V8Ni (I4/mmm)

The starting structure is a calculated one from the Alexandria database (agm003300131).

How was it computed?
Our DFT code relaxed the cell in r2SCAN, with our DFT code's soft PAW datasets, plane waves to 500 eV, Gaussian smearing of 0.1 eV. That geometry also served for the hybrid HSE06 (our DFT code). A copy was also relaxed with PBEsol (our DFT code) and the machine-learned potential MACE-MPA-0.

Computing times, on virtual CPUs of a shared AMD EPYC server
Method | k-points | One run
r2SCAN (our DFT code) | 11×11×11 | 1.8 min on 1 CPU
PBEsol (our DFT code) | 11×11×11 | 56 s on 1 CPU
OFR2 (VASP) | 11×11×11 | not given
r2SCAN+rVV10 (our DFT code) | 11×11×11 | 73 s on 1 CPU
HSE06 (our DFT code) | 10×10×10 | 50 s on 16 CPUs
MACE-MPA-0 | n/a | under 1 s on 1 CPU
One run is the wall time to compute the 9-atom cell from scratch, at fixed geometry with those k-points, plus any analysis of its bands, orbitals and charges, which differs between methods.

The properties listed below are for a state with no moment on Ni. HSE06 tends to make a metal's bands too wide and its moments too large, so a GGA is often nearer to measurement. The density of states is a broadened average over interpolated bands, and can be 20% or more from the value at the Fermi level itself.

Where are the atoms?
Tetragonal, I4/mmm (No. 139), with a = 8.745 Å, c = 3.031 Å
V 8h (0.333, 0.333, 0), 8i (0, 0.330, 0)
Ni 2a (0, 0, 0)

What does the calculation predict?
Property | r2SCAN | HSE06 | PBEsol | MACE-MPA-0
Formation energy (eV/atom) | −0.072 | n/a | −0.075 | −0.049
Volume per atom (Å³) | 12.88 | n/a | 12.61 | 13.08
Bulk modulus (GPa) | n/a | n/a | 204 | 193
Density of states at E_F (states/eV per atom) | 0.97 | 0.67 | 1.01 | n/a
Shear modulus (GPa) | n/a | n/a | 62 | 49
Debye temperature from elasticity (K) | n/a | n/a | 435 | 391
Highest phonon at Γ (cm⁻¹) | n/a | n/a | 312 | 245

It has no band gap in r2SCAN, and the states at the Fermi level are mainly V d. It has none in HSE06 either.

What is known of its stability?
At 0 K, PBEsol finds no imaginary vibration at the zone centre.